Crystal record: Mg2Cd2ZnS5 (I-4m2)

Mg2Cd2ZnS5 was derived from Mg2Cd2ZnTe5 (I-4m2; itself made from CdTe by substitution) by replacing Te by S.

How was it computed?
Structure relaxed by r2SCAN in our DFT code. Also run on that structure: the hybrid HSE06 (VASP).

Computing times, on virtual CPUs of a shared AMD EPYC server
Method | k-points | One run
r2SCAN (our DFT code) | 6×6×6 | 73 s on 1 CPU
r2SCAN+rVV10 (VASP) | 6×6×6 | not given
MVS (VASP) | 6×6×6 | not given
HSE06 (VASP) | 4×4×4 | not given
One run is the wall time to compute the 10-atom cell from scratch, at fixed geometry with those k-points, plus any analysis of its bands, orbitals and charges, which differs between methods.

The formation energy's elemental references include the S8 molecule. For the thermal conductivity, force constants were fitted to randomly displaced supercells, with k-meshes of their own, for the phonons' Boltzmann equation with three-phonon, four-phonon and isotope scattering. The crystal is perfect, ordered and at its 0 K volume, and conduction and scattering by electrons are left out. With r2SCAN or PBEsol, half of about 90 measured crystals came within a fifth and nine in ten within a factor of 2, not counting the softest and most anharmonic, for which no value is given. A random alloy can conduct several times less than an ordered one, and tens of times less if its masses differ widely. A learned potential lacks long-range dipole forces, and is typically 10 to 25% from DFT.

Where are the atoms?
{"space_group": "I-4m2 (No. 119)", "abc_angstrom": [4.019, 4.019, 28.563], "angles": [90, 90, 90], "sites": [["Mg", "4e", 0, 0, 0.4067], ["Zn", "2a", 0, 0, 0], ["Cd", "4e", 0, 0, 0.1961], ["S", "4f", 0, 0.5, 0.142], ["S", "4f", 0.5, 0, 0.0443], ["S", "2d", 0.5, 0, 0.25]]}

What does the calculation predict?
Property | r2SCAN | HSE06
Band gap (eV) | 2.45 | 3.02
Formation energy (eV/atom) | −1.183 | n/a
Volume per atom (Å³) | 23.07 | n/a
Mean lattice thermal conductivity at 300 K (W/(m K)) | 7.82 | n/a

In r2SCAN the gap is direct; the valence edge is mainly S p; the conduction edge is mainly Cd s and S s.

What is known of its stability?
At 0 K, r2SCAN finds no imaginary vibration at the zone centre.